Relaxed structures: PtCuAl6

In PtCuAl6, one Al atom in 24 (site 1 of 3) was replaced by Si, Zn or Cd. All runs used one cell of 32 atoms, in which the atoms and the lattice relaxed.

PtCuAl6 (Pmmm), relaxed in r2SCAN (our DFT code):
{"group": "Pmmm", "cell": {"a": 2.759, "b": 5.673, "c": 7.646}, "sites": [["Al", "1c", 0, 0, 0.5], ["Al", "1g", 0, 0.5, 0.5], ["Al", "4v", 0.5, 0.2448, 0.2273], ["Cu", "1a", 0, 0, 0], ["Pt", "1e", 0, 0.5, 0]]}

PtCuAl6 (Pmmm), relaxed in PBEsol (our DFT code):
{"group": "Pmmm", "cell": {"a": 2.761, "b": 5.7, "c": 7.64}, "sites": [["Al", "1c", 0, 0, 0.5], ["Al", "1g", 0, 0.5, 0.5], ["Al", "4v", 0.5, 0.2443, 0.2255], ["Cu", "1a", 0, 0, 0], ["Pt", "1e", 0, 0.5, 0]]}

PtCuAl6 (Pmmm), relaxed in r2SCAN+D3(BJ)+SOC (our DFT code):
{"group": "Pmmm", "cell": {"a": 2.743, "b": 5.628, "c": 7.604}, "sites": [["Al", "1c", 0, 0, 0.5], ["Al", "1g", 0, 0.5, 0.5], ["Al", "4v", 0.5, 0.2448, 0.2283], ["Cu", "1a", 0, 0, 0], ["Pt", "1e", 0, 0.5, 0]]}

PtCuAl6 (Pmmm), relaxed in TM (VASP):
{"group": "Pmmm", "cell": {"a": 2.747, "b": 5.632, "c": 7.628}, "sites": [["Al", "1c", 0, 0, 0.5], ["Al", "1g", 0, 0.5, 0.5], ["Al", "4v", 0.5, 0.245, 0.2288], ["Cu", "1a", 0, 0, 0], ["Pt", "1e", 0, 0.5, 0]]}

PtCuAl6 (Pmmm), relaxed in HSE06 (our DFT code):
{"group": "Pmmm", "cell": {"a": 2.764, "b": 5.715, "c": 7.693}, "sites": [["Al", "1c", 0, 0, 0.5], ["Al", "1g", 0, 0.5, 0.5], ["Al", "4v", 0.5, 0.2458, 0.2263], ["Cu", "1a", 0, 0, 0], ["Pt", "1e", 0, 0.5, 0]]}

Si substituting for Al (site 1 of 3) in PtCuAl6 (Pmmm), 1 in 24, relaxed in r2SCAN (our DFT code):
{"group": "Fmmm", "cell": {"a": 11.049, "b": 11.302, "c": 15.243}, "sites": [["Al", "4a", 0, 0, 0], ["Al", "8e", 0.25, 0.25, 0], ["Al", "8g", 0.2481, 0, 0.5], ["Al", "8h", 0, 0.248, 0.5], ["Al", "32p", 0.1249, 0.1224, 0.3642], ["Al", "32p", 0.1251, 0.1223, 0.1362], ["Cu", "8d", 0.25, 0, 0.25], ["Cu", "8i", 0, 0, 0.2509], ["Pt", "8c", 0, 0.25, 0.25], ["Pt", "8f", 0.25, 0.25, 0.25], ["Si", "4b", 0, 0, 0.5]]}

Si substituting for Al (site 1 of 3) in PtCuAl6 (Pmmm), 1 in 24, relaxed in PBEsol (our DFT code):
{"group": "Fmmm", "cell": {"a": 11.058, "b": 11.343, "c": 15.243}, "sites": [["Al", "4a", 0, 0, 0], ["Al", "8e", 0.25, 0.25, 0], ["Al", "8g", 0.2476, 0, 0.5], ["Al", "8h", 0, 0.2471, 0.5], ["Al", "32p", 0.1249, 0.1221, 0.3633], ["Al", "32p", 0.125, 0.1221, 0.137], ["Cu", "8d", 0.25, 0, 0.25], ["Cu", "8i", 0, 0, 0.2509], ["Pt", "8c", 0, 0.25, 0.25], ["Pt", "8f", 0.25, 0.25, 0.25], ["Si", "4b", 0, 0, 0.5]]}

Si substituting for Al (site 1 of 3) in PtCuAl6 (Pmmm), 1 in 24, relaxed in r2SCAN+D3(BJ)+SOC (our DFT code):
{"group": "Fmmm", "cell": {"a": 10.98, "b": 11.219, "c": 15.153}, "sites": [["Al", "4a", 0, 0, 0], ["Al", "8e", 0.25, 0.25, 0], ["Al", "8g", 0.2482, 0, 0.5], ["Al", "8h", 0, 0.2481, 0.5], ["Al", "32p", 0.1249, 0.1224, 0.3648], ["Al", "32p", 0.125, 0.1223, 0.1357], ["Cu", "8d", 0.25, 0, 0.25], ["Cu", "8i", 0, 0, 0.2509], ["Pt", "8c", 0, 0.25, 0.25], ["Pt", "8f", 0.25, 0.25, 0.25], ["Si", "4b", 0, 0, 0.5]]}

Si substituting for Al (site 1 of 3) in PtCuAl6 (Pmmm), 1 in 24, relaxed in TM (VASP):
{"group": "Fmmm", "cell": {"a": 11.005, "b": 11.216, "c": 15.197}, "sites": [["Al", "4a", 0, 0, 0], ["Al", "8e", 0.25, 0.25, 0], ["Al", "8g", 0.2478, 0, 0.5], ["Al", "8h", 0, 0.2476, 0.5], ["Al", "32p", 0.1248, 0.1223, 0.3651], ["Al", "32p", 0.1251, 0.1225, 0.1352], ["Cu", "8d", 0.25, 0, 0.25], ["Cu", "8i", 0, 0, 0.2502], ["Pt", "8c", 0, 0.25, 0.25], ["Pt", "8f", 0.25, 0.25, 0.25], ["Si", "4b", 0, 0, 0.5]]}

Si substituting for Al (site 1 of 3) in PtCuAl6 (Pmmm), 1 in 24, relaxed in HSE06 (our DFT code):
{"group": "Fmmm", "cell": {"a": 11.055, "b": 11.387, "c": 15.357}, "sites": [["Al", "4a", 0, 0, 0], ["Al", "8e", 0.25, 0.25, 0], ["Al", "8g", 0.2481, 0, 0.5], ["Al", "8h", 0, 0.2475, 0.5], ["Al", "32p", 0.1251, 0.123, 0.3636], ["Al", "32p", 0.1251, 0.1229, 0.1368], ["Cu", "8d", 0.25, 0, 0.25], ["Cu", "8i", 0, 0, 0.2509], ["Pt", "8c", 0, 0.25, 0.25], ["Pt", "8f", 0.25, 0.25, 0.25], ["Si", "4b", 0, 0, 0.5]]}

Zn substituting for Al (site 1 of 3) in PtCuAl6 (Pmmm), 1 in 24, relaxed in r2SCAN (our DFT code):
{"group": "Fmmm", "cell": {"a": 11.122, "b": 11.147, "c": 15.405}, "sites": [["Al", "4b", 0, 0, 0.5], ["Al", "8e", 0.25, 0.25, 0], ["Al", "8g", 0.2486, 0, 0], ["Al", "8h", 0, 0.2482, 0], ["Al", "32p", 0.1229, 0.1252, 0.1364], ["Al", "32p", 0.1232, 0.125, 0.3642], ["Cu", "8c", 0, 0.25, 0.25], ["Cu", "8i", 0, 0, 0.2502], ["Pt", "8d", 0.25, 0, 0.25], ["Pt", "8f", 0.25, 0.25, 0.25], ["Zn", "4a", 0, 0, 0]]}

Zn substituting for Al (site 1 of 3) in PtCuAl6 (Pmmm), 1 in 24, relaxed in PBEsol (our DFT code):
{"group": "Fmmm", "cell": {"a": 11.152, "b": 11.161, "c": 15.409}, "sites": [["Al", "4b", 0, 0, 0.5], ["Al", "8e", 0.25, 0.25, 0], ["Al", "8g", 0.2482, 0, 0], ["Al", "8h", 0, 0.2479, 0], ["Al", "32p", 0.1227, 0.125, 0.1372], ["Al", "32p", 0.123, 0.125, 0.3632], ["Cu", "8c", 0, 0.25, 0.25], ["Cu", "8i", 0, 0, 0.2502], ["Pt", "8d", 0.25, 0, 0.25], ["Pt", "8f", 0.25, 0.25, 0.25], ["Zn", "4a", 0, 0, 0]]}

Zn substituting for Al (site 1 of 3) in PtCuAl6 (Pmmm), 1 in 24, relaxed in r2SCAN+D3(BJ)+SOC (our DFT code):
{"group": "Fmmm", "cell": {"a": 11.043, "b": 11.075, "c": 15.312}, "sites": [["Al", "4b", 0, 0, 0.5], ["Al", "8e", 0.25, 0.25, 0], ["Al", "8g", 0.2487, 0, 0], ["Al", "8h", 0, 0.2482, 0], ["Al", "32p", 0.1229, 0.1252, 0.1358], ["Al", "32p", 0.1232, 0.125, 0.3647], ["Cu", "8c", 0, 0.25, 0.25], ["Cu", "8i", 0, 0, 0.2502], ["Pt", "8d", 0.25, 0, 0.25], ["Pt", "8f", 0.25, 0.25, 0.25], ["Zn", "4a", 0, 0, 0]]}

Zn substituting for Al (site 1 of 3) in PtCuAl6 (Pmmm), 1 in 24, relaxed in HSE06 (our DFT code):
{"group": "Fmmm", "cell": {"a": 11.17, "b": 11.179, "c": 15.562}, "sites": [["Al", "4b", 0, 0, 0.5], ["Al", "8e", 0.25, 0.25, 0], ["Al", "8g", 0.2486, 0, 0], ["Al", "8h", 0, 0.2483, 0], ["Al", "32p", 0.1235, 0.1251, 0.1373], ["Al", "32p", 0.1237, 0.1249, 0.3633], ["Cu", "8c", 0, 0.25, 0.25], ["Cu", "8i", 0, 0, 0.2503], ["Pt", "8d", 0.25, 0, 0.25], ["Pt", "8f", 0.25, 0.25, 0.25], ["Zn", "4a", 0, 0, 0]]}

Cd substituting for Al (site 1 of 3) in PtCuAl6 (Pmmm), 1 in 24, relaxed in r2SCAN (our DFT code):
{"group": "Fmmm", "cell": {"a": 11.172, "b": 11.23, "c": 15.47}, "sites": [["Al", "4b", 0, 0, 0.5], ["Al", "8e", 0.25, 0.25, 0], ["Al", "8g", 0.245, 0, 0.5], ["Al", "8h", 0, 0.2455, 0.5], ["Al", "32p", 0.1232, 0.1246, 0.3637], ["Al", "32p", 0.124, 0.1268, 0.1387], ["Cd", "4a", 0, 0, 0], ["Cu", "8c", 0, 0.25, 0.25], ["Cu", "8i", 0, 0, 0.2511], ["Pt", "8d", 0.25, 0, 0.25], ["Pt", "8f", 0.25, 0.25, 0.25]]}

Cd substituting for Al (site 1 of 3) in PtCuAl6 (Pmmm), 1 in 24, relaxed in PBEsol (our DFT code):
{"group": "Fmmm", "cell": {"a": 11.197, "b": 11.245, "c": 15.466}, "sites": [["Al", "4b", 0, 0, 0.5], ["Al", "8e", 0.25, 0.25, 0], ["Al", "8g", 0.2454, 0, 0.5], ["Al", "8h", 0, 0.2459, 0.5], ["Al", "32p", 0.123, 0.1247, 0.3628], ["Al", "32p", 0.1237, 0.1266, 0.1394], ["Cd", "4a", 0, 0, 0], ["Cu", "8c", 0, 0.25, 0.25], ["Cu", "8i", 0, 0, 0.2512], ["Pt", "8d", 0.25, 0, 0.25], ["Pt", "8f", 0.25, 0.25, 0.25]]}

Cd substituting for Al (site 1 of 3) in PtCuAl6 (Pmmm), 1 in 24, relaxed in r2SCAN+D3(BJ)+SOC (our DFT code):
{"group": "Fmmm", "cell": {"a": 11.093, "b": 11.155, "c": 15.371}, "sites": [["Al", "4b", 0, 0, 0.5], ["Al", "8e", 0.25, 0.25, 0], ["Al", "8g", 0.2452, 0, 0.5], ["Al", "8h", 0, 0.2456, 0.5], ["Al", "32p", 0.1231, 0.1246, 0.3642], ["Al", "32p", 0.124, 0.1269, 0.138], ["Cd", "4a", 0, 0, 0], ["Cu", "8c", 0, 0.25, 0.25], ["Cu", "8i", 0, 0, 0.2509], ["Pt", "8d", 0.25, 0, 0.25], ["Pt", "8f", 0.25, 0.25, 0.25]]}

Cd substituting for Al (site 1 of 3) in PtCuAl6 (Pmmm), 1 in 24, relaxed in HSE06 (our DFT code):
{"group": "Fmmm", "cell": {"a": 11.224, "b": 11.244, "c": 15.634}, "sites": [["Al", "4b", 0, 0, 0.5], ["Al", "8e", 0.25, 0.25, 0], ["Al", "8g", 0.2454, 0, 0.5], ["Al", "8h", 0, 0.2458, 0.5], ["Al", "32p", 0.1237, 0.1247, 0.3628], ["Al", "32p", 0.1243, 0.1265, 0.1397], ["Cd", "4a", 0, 0, 0], ["Cu", "8c", 0, 0.25, 0.25], ["Cu", "8i", 0, 0, 0.2515], ["Pt", "8d", 0.25, 0, 0.25], ["Pt", "8f", 0.25, 0.25, 0.25]]}
